Relaxed structures: PbTiO3

Biaxial strain was applied to PbTiO3 in the (001) plane. Positive strain is tensile. The atoms and the rest of the lattice relaxed, so that the only stress is the imposed one.

PbTiO3 (P4mm), +0.75% biaxial strain in the (001) plane, relaxed in PBEsol (Quantum ESPRESSO):
{"group": "P4mm", "cell": {"a": 3.9, "c": 4.101}, "sites": [["O", "1b", 0.5, 0.5, 0.0071], ["O", "2c", 0, 0.5, 0.5006], ["Pb", "1a", 0, 0, 0.1086], ["Ti", "1b", 0.5, 0.5, 0.5733]]}

PbTiO3 (P4mm), +0.75% biaxial strain in the (001) plane, relaxed in PBE (CP2K) (doubtful: it relaxed to a cell whose proportions differ from the given one's by over 8%):
{"group": "P4mm", "cell": {"a": 3.878, "c": 4.673}, "sites": [["O", "1b", 0.5, 0.5, 0.9671], ["O", "2c", 0, 0.5, 0.4878], ["Pb", "1a", 0, 0, 0.1524], ["Ti", "1b", 0.5, 0.5, 0.595]]}

PbTiO3 (P4mm), +1.5% biaxial strain in the (001) plane, relaxed in PBEsol (Quantum ESPRESSO):
{"group": "P4mm", "cell": {"a": 3.929, "c": 4.042}, "sites": [["O", "1b", 0.5, 0.5, 0.0105], ["O", "2c", 0, 0.5, 0.5026], ["Pb", "1a", 0, 0, 0.1054], ["Ti", "1b", 0.5, 0.5, 0.5691]]}

PbTiO3 (P4mm), +1.5% biaxial strain in the (001) plane, relaxed in PBE (GPAW) (doubtful: it relaxed to a cell whose proportions differ from the given one's by over 8%):
{"group": "P4mm", "cell": {"a": 3.901, "c": 4.613}, "sites": [["O", "1b", 0.5, 0.5, 0.9701], ["O", "2c", 0, 0.5, 0.4873], ["Pb", "1a", 0, 0, 0.153], ["Ti", "1b", 0.5, 0.5, 0.5924]]}

PbTiO3 (P4mm), +2.25% biaxial strain in the (001) plane, relaxed in PBEsol (Quantum ESPRESSO):
{"group": "P4mm", "cell": {"a": 3.958, "c": 3.997}, "sites": [["O", "1b", 0.5, 0.5, 0.0128], ["O", "2c", 0, 0.5, 0.504], ["Pb", "1a", 0, 0, 0.1039], ["Ti", "1b", 0.5, 0.5, 0.5656]]}

PbTiO3 (P4mm), +2.25% biaxial strain in the (001) plane, relaxed in PBE (CP2K) (doubtful: it relaxed to a cell whose proportions differ from the given one's by over 8%):
{"group": "P4mm", "cell": {"a": 3.936, "c": 4.493}, "sites": [["O", "1b", 0.5, 0.5, 0.9759], ["O", "2c", 0, 0.5, 0.4902], ["Pb", "1a", 0, 0, 0.1452], ["Ti", "1b", 0.5, 0.5, 0.5888]]}

PbTiO3 (P4mm), +2.25% biaxial strain in the (001) plane, other dimensions held, relaxed in PBEsol (Quantum ESPRESSO):
{"group": "P4mm", "cell": {"a": 3.958, "c": 4.181}, "sites": [["O", "1b", 0.5, 0.5, 0.996], ["O", "2c", 0, 0.5, 0.4959], ["Pb", "1a", 0, 0, 0.1262], ["Ti", "1b", 0.5, 0.5, 0.5761]]}

PbTiO3 (P4mm), +2.25% biaxial strain in the (001) plane, other dimensions held, relaxed in PBE (CP2K) (doubtful: it relaxed to a cell whose proportions differ from the given one's by over 8%):
{"group": "P4mm", "cell": {"a": 3.936, "c": 4.743}, "sites": [["O", "1b", 0.5, 0.5, 0.9577], ["O", "2c", 0, 0.5, 0.4866], ["Pb", "1a", 0, 0, 0.1652], ["Ti", "1b", 0.5, 0.5, 0.594]]}
